Tetragonal LuSc3Ni2Ga2 from first principles

This crystal was derived from Sc2CoGa (P4/mmm) by replacing Co by Ni, then replacing 25% of the Sc by Lu in an ordered pattern.

Method
Structure relaxed by r2SCAN in the program VASP. Also run on that structure: BEEF-vdW (VASP). Relaxed separately: PBEsol (VASP) and the machine-learned potential SevenNet-0.

Computing times, on virtual CPUs of a shared Intel Xeon server
Method | k-points | One run
r2SCAN (VASP) | 8×8×8 | not given
PBEsol (VASP) | 8×8×8 | not given
BEEF-vdW (VASP) | 8×8×8 | not given
SevenNet-0 | n/a | under 1 s on 1 CPU
PBEsol+DMFT (w2dynamics) | 8×8×8 | 6.3 min on 8 CPUs
One run is the wall time to compute the 8-atom cell from scratch, at fixed geometry with those k-points, plus any analysis of its bands, orbitals and charges, which differs between methods. DMFT's k-points and times are for primitive cells, which can have fewer atoms, and one run covers its bands and all the iterations of its loop.

The properties listed below are for a state with no moment on Ni. BEEF-vdW is a GGA with nonlocal correlation for dispersion forces, fitted with surface chemistry in mind. The density of states is a broadened average over interpolated bands, and can be 20% or more from the value at the Fermi level itself.

Properties
Formation energy (eV/atom): r2SCAN gives −0.572, PBEsol gives −0.563, SevenNet-0 gives −0.568
Volume per atom (Å³): r2SCAN gives 17.76, PBEsol gives 17.29, SevenNet-0 gives 17.96
Bulk modulus (GPa): SevenNet-0 gives 84
Density of states within 0.4 eV of E_F (states/eV per atom): r2SCAN gives 0.55, PBEsol gives 0.62, BEEF-vdW gives 0.64

It has no band gap in r2SCAN, and the states at the Fermi level are mainly Ni d and Sc d. Dynamical mean-field theory (PBEsol+DMFT in w2dynamics; U = 8.5 eV and J = 0.93 eV on Ni d; no 4f states) describes the paramagnet at 600 K. Such results depend on U and J. The paramagnet is a Fermi liquid. It has a mass enhancement of 1.1 and no large unscreened d moment.

Stability
At 0 K, SevenNet-0 finds it unstable, with imaginary vibration in a supercell of 64 atoms (down to 25i cm⁻¹). Its r2SCAN energy of mixing from Sc2NiGa and Lu2NiGa in the P4/mmm structure is +4 meV/atom.

Structure
data_LuSc3Ni2Ga2
_symmetry_space_group_name_H-M 'I4mm'
_symmetry_Int_Tables_number 107
_cell_length_a 4.604
_cell_length_b 4.604
_cell_length_c 13.404
_cell_angle_alpha 90
_cell_angle_beta 90
_cell_angle_gamma 90
loop_
_atom_site_label
_atom_site_fract_x
_atom_site_fract_y
_atom_site_fract_z
Lu1 0 0 0.1157
Sc1 0 0 0.6164
Sc2 0 0 0.3876
Sc3 0 0 0.8836
Ni1 0 0.5 0.492
Ga1 0 0.5 0.2563